Relaxed structures from a DFT study of Pd on Ga's site in Ga2O3 (C2/m)

They can include metastable forms and reference structures, such as a clean host or a free molecule. Learned potentials proposed many of the starting structures, and made any amorphous part.

A periodic cell (Ga31O48Pd, charge -1), relaxed in r2SCAN:
80
Lattice="7.5168 1.5199 -5.6385 -6.1282 7.5993 -0.0024 4.7396 7.5993 5.6432" pbc="T T T"
O 3.413 6.078 -5.303
Ga 5.351 3.027 -4.587
Ga 5.292 6.064 -4.614
O 7.182 3.04 -4.273
O 1.074 7.621 -4.27
Ga 8.185 4.489 -3.979
Ga 2.074 6.166 -3.968
Pd 2.72 9.127 -3.778
O 4.913 7.64 -3.47
O 4.895 1.527 -3.433
O 4.902 4.573 -3.441
O 2.58 3.062 -2.223
O 2.552 6.093 -2.175
O 8.692 7.604 -2.208
O 2.554 12.166 -2.193
O 2.349 9.129 -1.918
Ga 5.385 4.591 -1.676
Ga -0.697 6.061 -1.703
Ga 5.386 7.613 -1.677
Ga -0.623 9.137 -1.714
Ga 5.387 10.622 -1.679
O 0.303 4.554 -1.372
O 6.404 6.105 -1.401
O 6.409 9.118 -1.39
O 6.403 12.13 -1.395
O 0.249 7.572 -1.306
O 0.251 10.701 -1.313
Ga 2.241 1.519 -1.133
Ga 8.33 6.093 -1.054
Ga 2.2 4.557 -1.043
Ga 8.334 9.117 -1.034
Ga 2.152 10.7 -0.961
Ga 2.154 7.563 -0.95
O -2.01 6.027 -0.384
O 10.21 9.117 -0.369
O -1.986 9.152 -0.395
O 4.086 13.667 -0.366
O 4.073 4.582 -0.347
O 4.087 7.603 -0.329
O 4.086 10.654 -0.336
O -3.99 7.596 0.07
O 2.03 3.035 0.341
O 8.174 7.599 0.322
O 2.023 6.071 0.389
O 8.167 10.639 0.352
O 2.022 12.18 0.373
O 2.029 9.126 0.478
Ga -2.145 7.593 0.905
Ga -2.235 10.632 1.016
Ga 3.947 12.176 1.046
Ga 3.917 6.083 1.074
Ga 3.916 9.125 1.083
Ga 3.974 15.226 1.052
O 5.829 6.077 1.343
O 5.838 9.142 1.35
O -0.32 4.539 1.387
O -0.302 7.582 1.397
O -0.339 10.627 1.409
O 5.85 12.19 1.379
Ga 6.83 7.609 1.6
Ga 0.675 6.044 1.677
Ga 0.666 9.114 1.71
Ga 6.836 10.67 1.651
Ga 0.671 12.149 1.656
O 3.556 4.542 2.201
O 3.601 7.595 2.24
O -2.621 9.056 2.169
O 3.586 10.665 2.214
O 3.549 13.681 2.187
O 1.224 15.181 3.334
O 1.171 12.126 3.417
O 1.16 9.117 3.461
Ga 4.076 7.592 4.033
Ga 4.041 10.634 3.991
Ga -2.103 12.141 3.973
O 5.063 9.128 4.215
O -1.08 13.645 4.209
Ga 0.827 13.661 4.524
Ga 0.799 10.631 4.617
O 2.694 10.641 5.273

A periodic cell (Ga31O48Pd, charge -1, atomic moments summing to 1.9 μB), relaxed in r2SCAN:
80
Lattice="7.5168 1.5199 -5.6385 -6.1282 7.5993 -0.0024 4.7396 7.5993 5.6432" pbc="T T T"
O 3.417 6.076 -5.305
Ga 5.317 3.035 -4.59
Ga 5.299 6.069 -4.616
O 7.163 3.083 -4.284
O 1.041 7.568 -4.283
Ga 8.211 4.519 -3.98
Ga 2.096 6.137 -3.966
Pd 2.448 9.129 -3.872
O 4.902 7.619 -3.47
O 4.917 1.525 -3.437
O 4.903 4.574 -3.438
O 2.582 3.059 -2.225
O 2.562 6.098 -2.175
O 8.687 7.605 -2.216
O 2.561 12.157 -2.195
O 2.513 9.129 -1.88
Ga 5.398 4.582 -1.674
Ga -0.679 6.068 -1.698
Ga 5.368 7.607 -1.68
Ga -0.633 9.135 -1.705
Ga 5.376 10.625 -1.677
O 0.314 4.555 -1.371
O 6.405 6.103 -1.402
O 6.394 9.113 -1.393
O 6.402 12.132 -1.388
O 0.28 7.586 -1.331
O 0.278 10.686 -1.338
Ga 2.263 1.506 -1.142
Ga 8.328 6.087 -1.066
Ga 2.21 4.559 -1.043
Ga 8.321 9.113 -1.045
Ga 2.174 10.682 -0.951
Ga 2.176 7.578 -0.942
O -1.994 6.021 -0.387
O 10.206 9.119 -0.362
O -1.979 9.165 -0.395
O 4.08 13.671 -0.371
O 4.082 4.577 -0.348
O 4.1 7.588 -0.302
O 4.1 10.667 -0.31
O -3.954 7.594 0.047
O 2.039 3.042 0.341
O 8.165 7.599 0.314
O 2.025 6.074 0.389
O 8.157 10.633 0.354
O 2.026 12.18 0.37
O 2.024 9.122 0.508
Ga -2.198 7.595 0.942
Ga -2.223 10.634 1.02
Ga 3.934 15.214 1.042
Ga 3.917 6.082 1.081
Ga 3.905 9.126 1.098
Ga 3.946 12.177 1.052
O 5.828 6.066 1.347
O -0.314 4.542 1.384
O -0.328 7.584 1.391
O 5.826 9.141 1.354
O -0.33 10.636 1.399
O 5.85 12.188 1.384
Ga 6.809 7.606 1.584
Ga 0.667 6.059 1.667
Ga 0.645 9.11 1.716
Ga 6.824 10.661 1.652
Ga 0.683 12.149 1.657
O 3.555 4.546 2.206
O -2.608 9.087 2.171
O 3.591 10.669 2.229
O 3.547 13.679 2.193
O 3.605 7.592 2.254
O 1.242 15.185 3.302
O 1.175 12.126 3.418
O 1.151 9.116 3.466
Ga 4.079 7.593 4.041
Ga 4.05 10.634 4.002
Ga -2.095 12.146 3.978
O 5.073 9.126 4.234
O -1.069 13.65 4.224
Ga 0.853 13.677 4.506
Ga 0.795 10.634 4.615
O 2.693 10.637 5.277

A periodic cell (Ga31O48Pd, charge +1), relaxed in r2SCAN:
80
Lattice="7.5168 1.5199 -5.6385 -6.1282 7.5993 -0.0024 4.7396 7.5993 5.6432" pbc="T T T"
O 3.443 6.04 -5.322
Ga 5.306 6.027 -4.669
Ga 5.394 2.999 -4.606
O 7.437 2.914 -4.164
O 1.32 7.772 -4.179
Ga 2.152 6.129 -3.96
Ga 8.259 4.563 -3.943
Pd 2.747 9.141 -3.78
O 5.032 4.537 -3.464
O 4.614 7.751 -3.476
O 5.019 1.541 -3.424
O 2.588 3.069 -2.247
O 2.566 6.106 -2.167
O 8.715 7.624 -2.188
O 2.557 12.213 -2.154
O 2.355 9.155 -1.927
Ga 5.402 4.623 -1.664
Ga -0.661 6.078 -1.674
Ga 5.314 7.652 -1.697
Ga -0.602 9.169 -1.672
Ga 5.321 10.615 -1.702
O 6.384 12.096 -1.452
O 0.307 4.556 -1.367
O 6.375 6.171 -1.448
O 6.377 9.132 -1.444
O 0.263 10.734 -1.274
Ga 2.235 1.527 -1.174
O 0.253 7.601 -1.245
Ga 2.2 4.564 -1.059
Ga 8.312 6.138 -1.021
Ga 8.316 9.122 -1.025
Ga 2.15 7.573 -0.923
Ga 2.153 10.736 -0.924
O 4.07 4.592 -0.359
O -2.005 6.019 -0.368
O -2.001 9.158 -0.38
O 4.057 7.622 -0.323
O 10.271 9.122 -0.333
O 4.064 10.678 -0.33
O 4.126 13.727 -0.331
O -4.008 7.591 0.056
O 2.021 3.052 0.32
O 8.182 7.628 0.339
O 8.185 10.627 0.349
O 2.01 6.074 0.393
O 2.019 12.23 0.403
O 2.009 9.148 0.47
Ga -2.14 7.596 0.854
Ga -2.258 10.661 0.974
Ga 4.012 15.267 1.035
Ga 3.902 6.087 1.072
Ga 3.907 9.139 1.085
Ga 3.959 12.204 1.05
O 5.812 6.064 1.345
O 5.83 9.144 1.341
O 5.878 12.22 1.345
O -0.329 4.554 1.406
O -0.388 10.592 1.434
O -0.355 7.577 1.456
Ga 6.808 7.602 1.59
Ga 6.83 10.668 1.625
Ga 0.689 6.063 1.701
Ga 0.663 9.101 1.723
Ga 0.638 12.125 1.662
O 3.522 4.529 2.193
O 3.589 7.6 2.232
O -2.913 8.964 2.164
O 3.6 10.691 2.205
O 3.714 13.758 2.186
O 1.238 15.174 3.327
O 1.191 12.099 3.414
O 1.193 9.1 3.464
Ga 4.089 7.58 4
Ga 4.062 10.631 3.97
Ga -2.108 12.126 3.958
O 5.065 9.119 4.234
O -1.079 13.627 4.231
Ga 0.828 13.644 4.483
Ga 0.794 10.597 4.603
O 2.754 10.582 5.298

A periodic cell (Ga31O48Pd, charge +1, atomic moments summing to 1.9 μB), relaxed in r2SCAN:
80
Lattice="7.5168 1.5199 -5.6385 -6.1282 7.5993 -0.0024 4.7396 7.5993 5.6432" pbc="T T T"
O 3.428 6.07 -5.312
Ga 5.347 3.026 -4.604
Ga 5.299 6.07 -4.623
O 7.295 3.014 -4.235
O 1.192 7.683 -4.232
Ga 8.227 4.583 -3.959
Ga 2.121 6.107 -3.965
Pd 2.575 9.15 -3.832
O 4.98 4.558 -3.451
O 4.799 7.671 -3.476
O 4.966 1.541 -3.43
O 2.59 3.068 -2.235
O 2.56 6.105 -2.178
O 8.721 7.616 -2.185
O 2.558 12.188 -2.176
O 2.407 9.145 -1.986
Ga 5.404 4.597 -1.666
Ga -0.672 6.081 -1.672
Ga 5.38 7.623 -1.689
Ga -0.657 9.151 -1.677
Ga 5.377 10.625 -1.689
O 0.306 4.561 -1.366
O 6.404 6.124 -1.407
O 6.408 9.126 -1.42
O 6.407 12.123 -1.43
O 0.282 7.61 -1.313
O 0.284 10.692 -1.337
Ga 2.228 1.545 -1.145
Ga 2.207 4.562 -1.052
Ga 8.327 6.121 -1.027
Ga 8.334 9.127 -1.029
Ga 2.164 7.551 -0.926
Ga 2.163 10.739 -0.928
O 4.081 4.574 -0.352
O -2.018 6.065 -0.37
O -2.017 9.132 -0.369
O 4.074 7.62 -0.348
O 10.246 9.125 -0.341
O 4.075 10.66 -0.348
O 4.112 13.704 -0.335
O -4.051 7.595 0.119
O 2.023 3.041 0.335
O 8.177 7.618 0.344
O 8.174 10.64 0.348
O 2.028 6.067 0.388
O 2.027 9.142 0.421
O 2.026 12.21 0.393
Ga -2.113 7.595 0.93
Ga -2.249 10.639 1.021
Ga 3.97 15.25 1.043
Ga 3.921 6.079 1.068
Ga 3.928 9.134 1.071
Ga 3.949 12.195 1.058
O -0.322 4.578 1.4
O 5.823 6.074 1.362
O -0.291 7.595 1.416
O 5.839 9.136 1.356
O -0.35 10.608 1.398
O 5.858 12.194 1.357
Ga 6.824 7.603 1.617
Ga 6.833 10.661 1.638
Ga 0.708 6.069 1.702
Ga 0.697 9.122 1.71
Ga 0.653 12.139 1.662
O 3.543 4.539 2.203
O 3.586 7.601 2.218
O -2.761 9.018 2.169
O 3.593 10.673 2.204
O 3.642 13.731 2.197
O 1.195 12.114 3.414
O 1.213 15.186 3.373
O 1.203 9.114 3.458
Ga 4.065 7.592 3.996
Ga 4.046 10.641 3.979
Ga -2.101 12.14 3.972
O -1.083 13.65 4.247
O 5.054 9.125 4.252
Ga 0.831 13.638 4.506
Ga 0.807 10.616 4.605
O 2.727 10.625 5.296

A periodic cell (Ga31O48Pd, charge +3), relaxed in r2SCAN:
80
Lattice="7.5168 1.5199 -5.6385 -6.1282 7.5993 -0.0024 4.7396 7.5993 5.6432" pbc="T T T"
O 3.441 6.039 -5.326
Ga 5.31 6.012 -4.68
Ga 5.309 2.998 -4.624
O 7.444 2.881 -4.204
O 1.319 7.776 -4.204
Ga 2.163 6.1 -3.958
Ga 8.264 4.573 -3.945
Pd 2.69 9.131 -3.802
O 5.028 4.526 -3.469
O 4.601 7.749 -3.478
O 5.007 1.532 -3.431
O 2.594 3.064 -2.248
O 2.57 6.104 -2.171
O 8.716 7.609 -2.179
O 2.553 12.192 -2.16
O 2.466 9.142 -1.959
Ga 5.407 4.598 -1.671
Ga -0.652 6.073 -1.665
Ga 5.316 7.63 -1.698
Ga -0.648 9.15 -1.67
Ga 5.319 10.612 -1.703
O 6.369 9.12 -1.459
O 6.381 12.095 -1.476
O 0.308 4.546 -1.365
O 6.372 6.147 -1.437
O 0.295 7.613 -1.301
O 0.301 10.689 -1.346
Ga 2.235 1.551 -1.157
Ga 2.204 4.556 -1.061
Ga 8.301 6.126 -1.02
Ga 8.296 9.113 -1.04
Ga 2.17 7.539 -0.902
Ga 2.171 10.748 -0.904
O 4.082 4.567 -0.36
O -2.008 6.036 -0.36
O -2.014 9.125 -0.366
O 4.062 7.615 -0.32
O 10.247 9.113 -0.324
O 4.068 10.664 -0.327
O 4.11 13.721 -0.319
O -4.041 7.579 0.098
O 2.019 3.032 0.319
O 8.151 7.621 0.349
O 8.154 10.622 0.334
O 2.018 6.05 0.392
O 2.01 9.139 0.42
O 2.015 12.223 0.402
Ga -2.11 7.581 0.892
Ga -2.258 10.657 0.981
Ga 3.933 15.249 1.027
Ga 3.906 6.07 1.074
Ga 3.916 9.131 1.079
Ga 3.949 12.202 1.061
O 5.866 12.217 1.339
O -0.332 4.548 1.408
O 5.804 6.057 1.385
O -0.319 7.567 1.427
O 5.825 9.132 1.37
O -0.374 10.581 1.387
Ga 6.799 7.59 1.62
Ga 6.816 10.666 1.629
Ga 0.706 6.046 1.709
Ga 0.682 9.098 1.711
Ga 0.639 12.117 1.663
O 3.521 4.521 2.199
O 3.573 7.595 2.226
O -2.92 8.948 2.157
O 3.595 10.674 2.204
O 3.688 13.755 2.2
O 1.194 12.086 3.412
O 1.21 15.17 3.383
O 1.198 9.09 3.452
Ga 4.047 7.573 3.996
Ga 4.05 10.628 3.972
Ga -2.126 12.122 3.97
O 5.056 9.101 4.274
O -1.092 13.633 4.277
Ga 0.833 13.603 4.494
Ga 0.785 10.586 4.588
O 2.743 10.571 5.297

A periodic cell (Ga31O48Pd, charge -3), relaxed in r2SCAN:
80
Lattice="7.5168 1.5199 -5.6385 -6.1282 7.5993 -0.0024 4.7396 7.5993 5.6432" pbc="T T T"
O 3.42 6.084 -5.277
Ga 5.359 6.024 -4.652
Ga 5.248 3.023 -4.581
O 7.075 3.092 -4.461
O 1.027 7.584 -4.283
Ga 8.262 4.385 -3.959
Ga 2.072 6.181 -3.959
O 5.176 7.54 -3.552
O 4.873 1.513 -3.424
O 4.882 4.566 -3.441
Pd 2.16 9.489 -3.306
O 2.572 3.023 -2.198
O 2.605 6.013 -2.179
O 8.626 7.633 -2.223
O 2.578 12.339 -2.192
O 3.423 8.665 -1.984
Ga 5.368 4.64 -1.671
Ga -0.654 6.095 -1.708
Ga 5.159 7.698 -1.712
Ga -0.568 9.158 -1.722
Ga 5.367 10.622 -1.677
Ga 5.395 13.682 -1.623
O 0.315 4.551 -1.408
O 6.307 6.186 -1.386
O 0.386 7.598 -1.405
O 6.351 9.109 -1.361
O 0.244 10.752 -1.292
O 6.372 12.149 -1.343
Ga 2.229 10.671 -1.202
Ga 8.264 9.127 -1.064
Ga 2.261 1.465 -1.041
Ga 2.209 4.519 -1.01
Ga 8.227 6.148 -1.032
Ga 2.293 7.533 -0.976
O -1.975 6.022 -0.43
O -1.932 9.143 -0.411
O 10.136 9.118 -0.364
O 4.045 13.706 -0.356
O 4.08 4.557 -0.319
O 4.07 10.7 -0.332
O 4.17 7.476 -0.088
O -3.984 7.596 0.227
O 2.077 3.002 0.346
O 8.127 7.621 0.344
O 2.041 9.106 0.334
O 2.019 12.199 0.346
O 2.015 6.039 0.399
O 8.119 10.653 0.356
Ga -2.227 7.584 0.982
Ga -2.158 10.63 0.999
Ga 3.909 12.183 1.021
Ga 3.894 9.099 1.09
Ga 3.95 15.206 1.052
Ga 3.909 6.069 1.171
O -0.247 4.438 1.315
O -0.283 7.587 1.3
O 5.835 6.052 1.432
O 5.808 9.156 1.385
O -0.269 10.645 1.401
O 5.82 12.198 1.408
Ga 6.783 7.61 1.633
Ga 0.692 9.098 1.636
Ga 0.607 6.013 1.655
Ga 6.802 10.68 1.69
Ga 0.733 12.158 1.673
O 3.58 4.524 2.232
O -2.454 9.129 2.161
O 3.534 10.652 2.211
O 3.504 13.669 2.203
O 3.529 7.612 2.33
O 1.097 9.13 3.43
O 1.184 15.187 3.366
O 1.136 12.162 3.455
Ga 4.037 10.637 3.989
Ga 4.058 7.615 4.105
O 5.071 9.139 4.209
O -1.097 13.669 4.256
Ga 0.764 10.66 4.6
Ga 0.823 13.713 4.623
O 2.652 10.642 5.232

A periodic cell (Ga31O48Pd, charge -2, atomic moments summing to 0.9 μB), relaxed in r2SCAN:
80
Lattice="7.5168 1.5199 -5.6385 -6.1282 7.5993 -0.0024 4.7396 7.5993 5.6432" pbc="T T T"
O 3.411 6.104 -5.268
O 7.01 3.279 -4.761
Ga 5.202 3.039 -4.604
Ga 5.331 6.055 -4.611
O 0.983 7.538 -4.319
Ga 8.244 4.411 -3.975
Ga 2.074 6.187 -3.953
Pd 2.048 9.545 -3.742
O 4.892 1.524 -3.438
O 4.885 4.565 -3.425
O 4.991 7.567 -3.436
O 2.596 3.032 -2.199
O 2.598 6.074 -2.178
O 8.665 7.586 -2.212
O 2.581 12.168 -2.18
O 2.903 9.04 -1.954
Ga 5.45 4.536 -1.682
Ga -0.686 6.068 -1.674
Ga -0.662 9.103 -1.702
Ga 5.367 7.576 -1.643
Ga 5.402 10.619 -1.641
Ga 5.417 13.692 -1.632
O 0.375 10.617 -1.486
O 0.32 4.553 -1.36
O 6.415 6.069 -1.372
O 0.337 7.587 -1.395
O 6.39 9.09 -1.363
O 6.39 12.156 -1.352
Ga 8.303 9.096 -1.056
Ga 2.25 1.492 -1.044
Ga 2.237 4.542 -1.037
Ga 8.325 6.062 -1.046
Ga 2.245 7.568 -0.991
Ga 2.292 10.612 -1.022
O 4.134 4.542 -0.351
O -1.994 6.047 -0.355
O 10.149 9.103 -0.381
O -1.959 9.154 -0.371
O 4.057 13.654 -0.366
O 4.143 10.685 -0.265
O 4.145 7.539 -0.233
O 2.078 3.054 0.345
O -4.008 7.628 0.266
O 8.146 7.59 0.349
O 2.045 6.068 0.383
O 2.049 9.113 0.444
O 8.11 10.64 0.358
O 2.035 12.139 0.357
Ga -2.176 10.639 1.025
Ga 3.943 6.08 1.106
Ga -2.241 7.583 1.053
Ga 3.912 9.107 1.147
Ga 3.944 12.168 1.076
Ga 3.916 15.193 1.053
O -0.268 10.648 1.345
O -0.275 4.486 1.402
O 5.852 6.078 1.387
O -0.304 7.566 1.354
O 5.833 9.127 1.377
O 5.841 12.197 1.438
Ga 0.671 6.026 1.657
Ga 6.832 7.609 1.671
Ga 0.664 9.096 1.678
Ga 6.8 10.665 1.693
Ga 0.727 12.163 1.67
O 3.591 4.55 2.218
O -2.47 9.129 2.203
O 3.482 13.652 2.226
O 3.557 7.583 2.284
O 3.565 10.651 2.264
O 1.116 12.186 3.447
O 1.239 15.189 3.407
O 1.098 9.119 3.452
Ga 4.053 7.614 4.073
O 5.102 9.117 4.119
Ga 4.047 10.624 4.055
O -1.085 13.682 4.24
Ga 0.767 10.672 4.591
Ga 0.817 13.71 4.639
O 2.602 10.723 5.213

A periodic cell (Ga31O48Pd, atomic moments summing to 1 μB), relaxed in r2SCAN:
80
Lattice="7.5168 1.5199 -5.6385 -6.1282 7.5993 -0.0024 4.7396 7.5993 5.6432" pbc="T T T"
O 3.426 6.063 -5.314
Ga 5.39 3.023 -4.586
Ga 5.293 6.068 -4.624
O 7.293 3.01 -4.214
O 1.193 7.684 -4.222
Ga 8.215 4.555 -3.959
Ga 2.111 6.131 -3.966
Pd 2.669 9.142 -3.799
O 4.79 7.673 -3.478
O 4.968 1.538 -3.423
O 4.966 4.565 -3.448
O 2.586 3.067 -2.233
O 2.558 6.099 -2.175
O 8.716 7.621 -2.196
O 2.56 12.196 -2.174
O 2.316 9.146 -1.939
Ga 5.393 4.612 -1.666
Ga -0.68 6.071 -1.685
Ga 5.368 7.631 -1.693
Ga -0.612 9.154 -1.684
Ga 5.368 10.622 -1.692
O 0.307 4.557 -1.368
O 6.402 6.136 -1.415
O 6.406 9.127 -1.412
O 6.405 12.116 -1.422
O 0.251 7.585 -1.266
O 0.252 10.722 -1.282
Ga 2.237 1.528 -1.151
Ga 2.202 4.562 -1.048
Ga 8.332 6.122 -1.034
Ga 8.34 9.126 -1.023
Ga 2.155 7.568 -0.942
Ga 2.15 10.723 -0.948
O -2.012 6.036 -0.378
O -1.999 9.153 -0.382
O 4.071 4.589 -0.35
O 4.076 7.618 -0.34
O 10.251 9.126 -0.346
O 4.075 10.664 -0.343
O 4.116 13.702 -0.344
O -4.01 7.597 0.068
O 2.022 3.049 0.335
O 8.189 7.618 0.332
O 2.021 6.078 0.39
O 8.187 10.637 0.354
O 2.026 12.207 0.388
O 2.025 9.139 0.466
Ga -2.141 7.597 0.891
Ga -2.254 10.639 1.008
Ga 3.952 12.191 1.049
Ga 4.013 15.253 1.048
Ga 3.916 6.085 1.068
Ga 3.92 9.134 1.077
O 5.826 6.074 1.344
O 5.84 9.141 1.345
O -0.326 4.568 1.4
O -0.323 7.592 1.436
O -0.363 10.61 1.428
O 5.863 12.195 1.359
Ga 6.83 7.606 1.595
Ga 6.842 10.664 1.638
Ga 0.69 6.068 1.691
Ga 0.677 9.115 1.717
Ga 0.656 12.137 1.656
O 3.543 4.539 2.199
O 3.599 7.599 2.227
O -2.765 9.02 2.168
O 3.598 10.677 2.208
O 3.639 13.724 2.187
O 1.232 15.183 3.334
O 1.189 12.116 3.413
O 1.194 9.113 3.464
Ga 4.082 7.591 4.008
Ga 4.05 10.636 3.982
Ga -2.097 12.135 3.966
O 5.063 9.127 4.228
O -1.077 13.642 4.22
Ga 0.832 13.655 4.5
Ga 0.809 10.617 4.612
O 2.728 10.62 5.294

A periodic cell (Ga31O48Pd, charge +2, atomic moments summing to 0.9 μB), relaxed in r2SCAN:
80
Lattice="7.5168 1.5199 -5.6385 -6.1282 7.5993 -0.0024 4.7396 7.5993 5.6432" pbc="T T T"
O 3.451 6.047 -5.323
Ga 5.32 6.016 -4.689
Ga 5.348 3 -4.619
O 7.452 2.901 -4.189
O 1.329 7.78 -4.191
Ga 2.168 6.118 -3.958
Ga 8.27 4.577 -3.943
Pd 2.715 9.141 -3.788
O 5.036 4.536 -3.471
O 4.601 7.769 -3.471
O 5.015 1.54 -3.431
O 2.598 3.074 -2.247
O 2.575 6.111 -2.168
O 8.722 7.62 -2.181
O 2.559 12.206 -2.157
O 2.438 9.154 -1.947
Ga 5.415 4.612 -1.672
Ga -0.647 6.085 -1.671
Ga 5.322 7.645 -1.696
Ga -0.633 9.162 -1.672
Ga 5.331 10.619 -1.7
O 6.379 9.13 -1.452
O 6.389 12.102 -1.465
O 0.313 4.559 -1.364
O 6.379 6.163 -1.448
O 0.288 7.619 -1.287
O 0.296 10.707 -1.332
Ga 2.236 1.549 -1.165
Ga 2.21 4.565 -1.06
Ga 8.31 6.137 -1.019
Ga 8.309 9.121 -1.034
Ga 2.166 7.552 -0.904
Ga 2.167 10.755 -0.903
O 4.088 4.582 -0.362
O -1.999 6.038 -0.361
O -2.006 9.145 -0.369
O 4.063 7.625 -0.323
O 10.263 9.122 -0.329
O 4.07 10.674 -0.331
O 4.123 13.727 -0.325
O -4.023 7.593 0.092
O 2.029 3.048 0.322
O 8.17 7.628 0.347
O 8.174 10.63 0.341
O 2.023 6.065 0.395
O 2.016 9.149 0.436
O 2.022 12.234 0.405
Ga -2.115 7.596 0.883
Ga -2.246 10.669 0.975
Ga 3.971 15.261 1.027
Ga 3.915 6.085 1.076
Ga 3.922 9.139 1.083
Ga 3.962 12.209 1.057
O 5.88 12.225 1.344
O -0.324 4.557 1.406
O 5.817 6.067 1.366
O -0.325 7.577 1.437
O 5.834 9.142 1.359
O -0.371 10.592 1.403
Ga 6.809 7.603 1.613
Ga 6.827 10.671 1.627
Ga 0.706 6.06 1.708
Ga 0.682 9.105 1.714
Ga 0.643 12.128 1.666
O 3.532 4.531 2.196
O 3.588 7.603 2.229
O -2.915 8.96 2.165
O 3.603 10.688 2.203
O 3.708 13.763 2.193
O 1.2 12.098 3.415
O 1.23 15.179 3.366
O 1.199 9.099 3.457
Ga 4.075 7.583 3.999
Ga 4.065 10.636 3.968
Ga -2.107 12.132 3.966
O 5.064 9.117 4.264
O -1.079 13.637 4.261
Ga 0.834 13.628 4.492
Ga 0.793 10.596 4.593
O 2.754 10.58 5.294

A periodic cell (Ga31O48Pd, charge +2, atomic moments summing to 2.8 μB), relaxed in r2SCAN:
80
Lattice="7.5168 1.5199 -5.6385 -6.1282 7.5993 -0.0024 4.7396 7.5993 5.6432" pbc="T T T"
O 3.439 6.074 -5.317
Ga 5.316 3.029 -4.614
Ga 5.308 6.071 -4.627
O 1.228 7.696 -4.25
O 7.332 2.998 -4.245
Ga 8.254 4.609 -3.957
Ga 2.15 6.082 -3.964
Pd 2.597 9.14 -3.827
O 4.995 4.556 -3.454
O 4.788 7.68 -3.478
O 4.987 1.542 -3.435
O 2.592 3.072 -2.239
O 2.568 6.113 -2.18
O 8.728 7.615 -2.181
O 2.565 12.184 -2.176
O 2.421 9.147 -1.995
Ga 5.408 4.599 -1.665
Ga -0.662 6.082 -1.67
Ga 5.38 7.623 -1.688
Ga -0.66 9.151 -1.675
Ga 5.378 10.626 -1.689
O 0.313 4.561 -1.365
O 6.403 6.125 -1.399
O 6.408 9.126 -1.426
O 0.303 10.689 -1.374
O 6.411 12.124 -1.443
O 0.304 7.616 -1.349
Ga 2.237 1.554 -1.153
Ga 2.213 4.564 -1.053
Ga 8.325 6.122 -1.027
Ga 8.327 9.126 -1.034
Ga 2.173 7.548 -0.91
Ga 2.172 10.744 -0.913
O 4.087 4.571 -0.352
O -2.013 6.075 -0.371
O -2.017 9.127 -0.37
O 4.077 7.62 -0.345
O 10.246 9.125 -0.332
O 4.079 10.661 -0.347
O 4.113 13.709 -0.33
O -4.056 7.598 0.128
O 2.032 3.038 0.332
O 8.166 7.619 0.345
O 8.165 10.639 0.342
O 2.034 6.064 0.388
O 2.032 9.143 0.411
O 2.03 12.214 0.394
Ga -2.096 7.598 0.937
Ga -2.24 10.642 1.023
Ga 3.936 15.247 1.035
Ga 3.924 6.077 1.069
Ga 3.932 9.133 1.069
Ga 3.952 12.196 1.059
O 5.862 12.197 1.349
O -0.318 4.581 1.404
O 5.819 6.07 1.39
O -0.274 7.597 1.395
O 5.834 9.133 1.375
O -0.339 10.605 1.373
Ga 6.818 7.6 1.619
Ga 6.827 10.658 1.635
Ga 0.717 6.073 1.707
Ga 0.709 9.124 1.712
Ga 0.658 12.136 1.661
O 3.546 4.539 2.206
O 3.588 7.602 2.22
O -2.767 9.014 2.166
O 3.599 10.67 2.206
O 3.657 13.738 2.198
O 1.203 12.112 3.413
O 1.205 15.189 3.381
O 1.212 9.112 3.457
Ga 4.051 7.591 3.994
Ga 4.044 10.648 3.98
Ga -2.104 12.135 3.975
O 5.046 9.123 4.305
O -1.086 13.653 4.295
Ga 0.845 13.633 4.495
Ga 0.807 10.613 4.6
O 2.731 10.622 5.301

A periodic cell (Ga31O48Pd, charge -1, atomic moments summing to 1.9 μB), relaxed in r2SCAN:
80
Lattice="7.5168 1.5199 -5.6385 -6.1282 7.5993 -0.0024 4.7396 7.5993 5.6432" pbc="T T T"
O 3.408 6.043 -5.31
Ga 5.328 3.027 -4.606
Ga 5.323 6.059 -4.603
O 7.232 3.049 -4.255
O 1.098 7.594 -4.254
Ga 8.247 4.56 -3.972
Ga 2.113 6.083 -3.982
Ga 2.106 9.12 -3.989
O 4.972 1.513 -3.45
O 4.954 4.525 -3.443
O 4.811 7.408 -3.363
O 2.544 3.052 -2.234
O 2.524 6.078 -2.199
O 8.748 7.582 -2.175
O 2.565 9.114 -2.21
O 2.56 12.174 -2.194
Ga 5.444 4.563 -1.676
Ga -0.695 6.072 -1.673
Ga 5.422 7.58 -1.674
Ga -0.693 9.14 -1.675
Ga 5.425 10.644 -1.685
O 0.304 4.555 -1.387
O 6.421 9.113 -1.405
O 0.325 10.65 -1.387
O 6.437 12.152 -1.374
O 6.442 6.076 -1.348
O 0.278 7.607 -1.349
Ga 2.207 1.526 -1.064
Ga 2.209 4.558 -1.056
Ga 8.341 9.12 -1.063
Ga 2.228 10.643 -1.058
Ga 8.342 6.078 -1.031
Ga 2.199 7.6 -1.044
O 4.109 4.588 -0.371
O -2.051 5.91 -0.436
O 10.24 9.112 -0.354
O -2.053 9.287 -0.442
O 4.109 13.671 -0.354
O 4.096 7.609 -0.349
O 4.108 10.644 -0.348
O -4.243 7.598 0.227
O 2.017 3.075 0.324
O 2.06 6.076 0.341
O 8.177 7.602 0.348
O 2.063 9.141 0.339
O 8.167 10.62 0.345
O 2.047 12.16 0.358
Ga 3.939 6.094 1.03
Pd -2.21 7.597 1.01
Ga 3.939 9.127 1.038
Ga -2.204 10.655 1.023
Ga 3.936 12.163 1.042
Ga 3.941 15.197 1.033
O -0.278 4.562 1.4
O 5.845 6.089 1.37
O 5.845 9.117 1.356
O -0.285 10.631 1.37
O 5.839 12.167 1.364
O -0.134 7.6 1.473
Ga 6.828 10.645 1.643
Ga 0.698 12.157 1.649
Ga 0.765 6.058 1.684
Ga 6.85 7.605 1.658
Ga 0.764 9.141 1.68
O 3.572 4.587 2.184
O 3.571 7.609 2.197
O 3.574 10.646 2.199
O 3.577 13.684 2.193
O -2.712 9.305 2.267
O 1.16 12.142 3.415
O 1.209 15.197 3.416
O 1.229 9.137 3.458
Ga 4.052 7.591 3.972
Ga 4.037 10.644 3.977
Ga -2.09 12.139 3.955
O 5.034 9.124 4.224
O -1.096 13.659 4.228
Ga 0.821 10.64 4.599
Ga 0.818 13.67 4.581
O 2.717 10.614 5.293
